Relaxed structures: Ga2AlB2Sb5

In Ga2AlB2Sb5, every B atom was replaced by As or In. Each began in the structure of Ga2AlB2Sb5, and the atoms and the lattice relaxed within its symmetry.

Ga2AlB2Sb5 (R3m), relaxed in LDA (VASP):
{"group": "R3m", "cell": {"a": 4.043, "c": 50.33}, "sites": [["Al", "3a", 0, 0, 0.2056], ["B", "3a", 0, 0, 0.6052], ["B", "3a", 0, 0, 0.9966], ["Ga", "3a", 0, 0, 0.3949], ["Ga", "3a", 0, 0, 0.7997], ["Sb", "3a", 0, 0, 0.0417], ["Sb", "3a", 0, 0, 0.2585], ["Sb", "3a", 0, 0, 0.4464], ["Sb", "3a", 0, 0, 0.65], ["Sb", "3a", 0, 0, 0.8513]]}

Ga2AlB2Sb5 (R3m), relaxed in r2SCANh (our DFT code):
{"group": "R3m", "cell": {"a": 4.08, "c": 50.69}, "sites": [["Al", "3a", 0, 0, 0.795], ["B", "3a", 0, 0, 0.0029], ["B", "3a", 0, 0, 0.3948], ["Ga", "3a", 0, 0, 0.2004], ["Ga", "3a", 0, 0, 0.605], ["Sb", "3a", 0, 0, 0.1486], ["Sb", "3a", 0, 0, 0.3501], ["Sb", "3a", 0, 0, 0.5533], ["Sb", "3a", 0, 0, 0.7421], ["Sb", "3a", 0, 0, 0.9579]]}

Ga2AlAs2Sb5 (R3m), unstable to distortion according to a learned potential, relaxed in PBEsol (our DFT code):
{"group": "R3m", "cell": {"a": 4.653, "c": 46.932}, "sites": [["Al", "3a", 0, 0, 0.2035], ["As", "3a", 0, 0, 0.5982], ["As", "3a", 0, 0, 0.9902], ["Ga", "3a", 0, 0, 0.3931], ["Ga", "3a", 0, 0, 0.7981], ["Sb", "3a", 0, 0, 0.0465], ["Sb", "3a", 0, 0, 0.2608], ["Sb", "3a", 0, 0, 0.4497], ["Sb", "3a", 0, 0, 0.655], ["Sb", "3a", 0, 0, 0.855]]}

Ga2AlAs2Sb5 (R3m), unstable to distortion according to a learned potential, relaxed in SCAN+rVV10 (VASP):
{"group": "R3m", "cell": {"a": 4.652, "c": 47.332}, "sites": [["Al", "3a", 0, 0, 0.2031], ["As", "3a", 0, 0, 0.5985], ["As", "3a", 0, 0, 0.991], ["Ga", "3a", 0, 0, 0.3937], ["Ga", "3a", 0, 0, 0.7978], ["Sb", "3a", 0, 0, 0.0469], ["Sb", "3a", 0, 0, 0.2601], ["Sb", "3a", 0, 0, 0.4496], ["Sb", "3a", 0, 0, 0.655], ["Sb", "3a", 0, 0, 0.8543]]}

Ga2AlAs2Sb5 (R3m), unstable to distortion according to a learned potential, relaxed in HSE06 (our DFT code):
{"group": "R3m", "cell": {"a": 4.67, "c": 47.456}, "sites": [["Al", "3a", 0, 0, 0.7962], ["As", "3a", 0, 0, 0.0094], ["As", "3a", 0, 0, 0.4016], ["Ga", "3a", 0, 0, 0.2016], ["Ga", "3a", 0, 0, 0.6067], ["Sb", "3a", 0, 0, 0.1452], ["Sb", "3a", 0, 0, 0.3457], ["Sb", "3a", 0, 0, 0.5505], ["Sb", "3a", 0, 0, 0.7394], ["Sb", "3a", 0, 0, 0.9538]]}

Ga2AlAs2Sb5 (R3m), unstable to distortion according to a learned potential, relaxed in LDA (CP2K):
{"group": "R3m", "cell": {"a": 4.619, "c": 46.764}, "sites": [["Al", "3a", 0, 0, 0.203], ["As", "3a", 0, 0, 0.5985], ["As", "3a", 0, 0, 0.9906], ["Ga", "3a", 0, 0, 0.3935], ["Ga", "3a", 0, 0, 0.798], ["Sb", "3a", 0, 0, 0.0469], ["Sb", "3a", 0, 0, 0.26], ["Sb", "3a", 0, 0, 0.4498], ["Sb", "3a", 0, 0, 0.6551], ["Sb", "3a", 0, 0, 0.8546]]}

Ga2AlIn2Sb5 (R3m), relaxed in r2SCAN (our DFT code):
{"group": "R3m", "cell": {"a": 4.46, "c": 54.812}, "sites": [["Al", "3a", 0, 0, 0.1972], ["Ga", "3a", 0, 0, 0.4027], ["Ga", "3a", 0, 0, 0.7999], ["In", "3a", 0, 0, 0.0023], ["In", "3a", 0, 0, 0.5984], ["Sb", "3a", 0, 0, 0.054], ["Sb", "3a", 0, 0, 0.2459], ["Sb", "3a", 0, 0, 0.4512], ["Sb", "3a", 0, 0, 0.6498], ["Sb", "3a", 0, 0, 0.8486]]}

Ga2AlIn2Sb5 (R3m), relaxed in PBEsol (our DFT code):
{"group": "R3m", "cell": {"a": 4.442, "c": 54.538}, "sites": [["Al", "3a", 0, 0, 0.1972], ["Ga", "3a", 0, 0, 0.4026], ["Ga", "3a", 0, 0, 0.7997], ["In", "3a", 0, 0, 0.0025], ["In", "3a", 0, 0, 0.5985], ["Sb", "3a", 0, 0, 0.0541], ["Sb", "3a", 0, 0, 0.2459], ["Sb", "3a", 0, 0, 0.4512], ["Sb", "3a", 0, 0, 0.6499], ["Sb", "3a", 0, 0, 0.8485]]}

Ga2AlIn2Sb5 (R3m), relaxed in LDA (VASP):
{"group": "R3m", "cell": {"a": 4.407, "c": 54.096}, "sites": [["Al", "3a", 0, 0, 0.1972], ["Ga", "3a", 0, 0, 0.4025], ["Ga", "3a", 0, 0, 0.7996], ["In", "3a", 0, 0, 0.0025], ["In", "3a", 0, 0, 0.5986], ["Sb", "3a", 0, 0, 0.0541], ["Sb", "3a", 0, 0, 0.2461], ["Sb", "3a", 0, 0, 0.4511], ["Sb", "3a", 0, 0, 0.65], ["Sb", "3a", 0, 0, 0.8483]]}

Ga2AlIn2Sb5 (R3m), relaxed in SCAN+rVV10 (VASP):
{"group": "R3m", "cell": {"a": 4.435, "c": 54.481}, "sites": [["Al", "3a", 0, 0, 0.8027], ["Ga", "3a", 0, 0, 0.2002], ["Ga", "3a", 0, 0, 0.5976], ["In", "3a", 0, 0, 0.4014], ["In", "3a", 0, 0, 0.9976], ["Sb", "3a", 0, 0, 0.1514], ["Sb", "3a", 0, 0, 0.3501], ["Sb", "3a", 0, 0, 0.5489], ["Sb", "3a", 0, 0, 0.7538], ["Sb", "3a", 0, 0, 0.9461]]}

Ga2AlIn2Sb5 (R3m), relaxed in HSE06 (our DFT code):
{"group": "R3m", "cell": {"a": 4.459, "c": 54.773}, "sites": [["Al", "3a", 0, 0, 0.8027], ["Ga", "3a", 0, 0, 0.2001], ["Ga", "3a", 0, 0, 0.5974], ["In", "3a", 0, 0, 0.4016], ["In", "3a", 0, 0, 0.9978], ["Sb", "3a", 0, 0, 0.1513], ["Sb", "3a", 0, 0, 0.3502], ["Sb", "3a", 0, 0, 0.5488], ["Sb", "3a", 0, 0, 0.754], ["Sb", "3a", 0, 0, 0.9461]]}

Ga2AlIn2Sb5 (R3m), relaxed in r2SCANh (our DFT code):
{"group": "R3m", "cell": {"a": 4.446, "c": 54.657}, "sites": [["Al", "3a", 0, 0, 0.8027], ["Ga", "3a", 0, 0, 0.2001], ["Ga", "3a", 0, 0, 0.5974], ["In", "3a", 0, 0, 0.4015], ["In", "3a", 0, 0, 0.9977], ["Sb", "3a", 0, 0, 0.1515], ["Sb", "3a", 0, 0, 0.3502], ["Sb", "3a", 0, 0, 0.5488], ["Sb", "3a", 0, 0, 0.7541], ["Sb", "3a", 0, 0, 0.9461]]}
